Relaxed structures: AgZn4

Films of AgZn4 with (001) faces were cut to different thicknesses. Each has the bulk's composition, and bare surfaces. Indices refer to the conventional cell of the ordered crystal (C2/m). On the tetragonal axes of the simpler crystal in which Zn and Ag aren't told apart, (001) is of the type {103}. The in-plane lattice was held at the bulk's, and all atoms relaxed.

AgZn4 (C2/m), relaxed in r2SCAN:
{"group": "C2/m", "cell": {"a": 9.083, "b": 2.793, "c": 6.669, "beta": 119.42}, "sites": [["Ag", "2a", 0, 0, 0], ["Zn", "4i", 0.1036, 0.5, 0.4076], ["Zn", "4i", 0.1941, 0, 0.7943]]}

AgZn4 (C2/m), relaxed in PBEsol:
{"group": "C2/m", "cell": {"a": 9.019, "b": 2.782, "c": 6.618, "beta": 119.16}, "sites": [["Ag", "2a", 0, 0, 0], ["Zn", "4i", 0.1025, 0.5, 0.406], ["Zn", "4i", 0.1956, 0, 0.7947]]}

The (001) surface of AgZn4 (C2/m), 5.5 Å film, relaxed in r2SCAN:
5
Lattice="4.7496 0.0684 0 -0.8595 2.6574 0 0 0 17.4855" pbc="T T F"
Zn 2.058 0.665 6.768
Zn 3.572 2.623 6.767
Ag 0.439 1.61 8.743
Zn 2.056 0.665 10.718
Zn 3.571 2.623 10.717

The (001) surface of AgZn4 (C2/m), 5.5 Å film, relaxed in PBEsol:
5
Lattice="4.717 0.0637 0 -0.8561 2.647 0 0 0 17.4855" pbc="T T F"
Zn 2.045 0.661 6.796
Zn 3.545 2.608 6.794
Ag 0.435 1.603 8.743
Zn 2.042 0.66 10.692
Zn 3.542 2.607 10.689

The (001) surface of AgZn4 (C2/m), 11.0 Å film, relaxed in r2SCAN:
10
Lattice="4.7496 0.0684 0 -0.8595 2.6574 0 0 0 22.9954" pbc="T T F"
Zn 3.65 2.648 6.67
Zn 2.15 0.695 6.773
Ag 0.49 1.626 8.709
Zn 2.877 0.931 9.749
Zn 0.351 0.114 11
Zn 1.826 2.058 11.996
Zn 4.05 1.31 13.246
Ag 1.687 0.546 14.287
Zn 0.027 1.477 16.222
Zn 2.417 2.249 16.326

The (001) surface of AgZn4 (C2/m), 11.0 Å film, relaxed in PBEsol:
10
Lattice="4.717 0.0637 0 -0.8561 2.647 0 0 0 22.9954" pbc="T T F"
Zn 1.933 0.625 6.695
Zn 3.412 2.566 6.956
Ag 0.496 1.622 8.769
Zn 2.87 0.928 9.709
Zn 0.335 0.108 11.04
Zn 1.826 2.052 11.956
Zn 4.007 1.296 13.286
Ag 1.664 0.538 14.226
Zn 2.609 2.306 16.039
Zn 0.228 1.536 16.3

The (001) surface of AgZn4 (C2/m), 16.5 Å film, relaxed in r2SCAN:
15
Lattice="4.7496 0.0684 0 -0.8595 2.6574 0 0 0 28.5053" pbc="T T F"
Zn 3.506 2.602 6.52
Zn 2.007 0.649 6.626
Ag 0.346 1.579 8.561
Zn 2.729 0.883 9.618
Zn 0.24 0.078 10.846
Zn 1.732 2.028 11.877
Zn 4.074 1.318 13.064
Ag 1.738 0.562 14.253
Zn 3.292 2.533 15.441
Zn 0.885 1.754 16.628
Zn 3.237 1.047 17.659
Zn 0.747 0.242 18.888
Ag 2.271 2.202 19.945
Zn 1.469 0.475 21.879
Zn 3.86 1.248 21.986

The (001) surface of AgZn4 (C2/m), 16.5 Å film, relaxed in PBEsol:
15
Lattice="4.717 0.0637 0 -0.8561 2.647 0 0 0 28.5053" pbc="T T F"
Zn 1.562 0.505 6.431
Zn 3.016 2.437 7.005
Ag 0.321 1.566 8.6
Zn 2.683 0.868 9.62
Zn 0.222 0.072 10.875
Zn 1.721 2.019 11.894
Zn 4.051 1.31 13.078
Ag 1.726 0.558 14.253
Zn 3.261 2.517 15.427
Zn 0.874 1.745 16.612
Zn 3.23 1.045 17.63
Zn 0.768 0.249 18.885
Ag 2.275 2.198 19.905
Zn -0.421 1.326 21.501
Zn 1.889 0.611 22.074
